Relaxed structures: PdCu7

One point defect at a time was put into PdCu7: Cu vacancy (site 1 of 4); Cu-on-Pd antisite. The perfect cell has 32 atoms. Its lattice was held, and the atoms relaxed.

A neutral Cu vacancy (site 1 of 4) in PdCu7 (Pmmm), 32-atom cell, relaxed in LDA (VASP):
{"group": "Fmmm", "cell": {"a": 10.218, "b": 10.377, "c": 13.789}, "sites": [["Cu", "4b", 0, 0, 0.5], ["Cu", "8c", 0, 0.25, 0.25], ["Cu", "8e", 0.25, 0.25, 0], ["Cu", "8g", 0.2492, 0, 0.5], ["Cu", "8h", 0, 0.2494, 0.5], ["Cu", "8i", 0, 0, 0.2492], ["Cu", "32p", 0.1203, 0.1223, 0.1184], ["Cu", "32p", 0.1226, 0.1257, 0.3788], ["Pd", "8d", 0.25, 0, 0.25], ["Pd", "8f", 0.25, 0.25, 0.25]]}

A neutral Cu-on-Pd antisite in PdCu7 (Pmmm), 32-atom cell, relaxed in LDA (VASP):
{"group": "Fmmm", "cell": {"a": 10.218, "b": 10.377, "c": 13.789}, "sites": [["Cu", "4b", 0, 0, 0.5], ["Cu", "8c", 0, 0.25, 0.25], ["Cu", "8d", 0.25, 0, 0.25], ["Cu", "8e", 0.25, 0.25, 0], ["Cu", "8f", 0.25, 0.25, 0.25], ["Cu", "8g", 0.2461, 0, 0.5], ["Cu", "8i", 0, 0, 0.248], ["Cu", "32p", 0.1261, 0.1226, 0.3717], ["Cu", "32p", 0.1283, 0.1258, 0.128], ["Pd", "4a", 0, 0, 0], ["Pd", "8h", 0, 0.2449, 0.5]]}
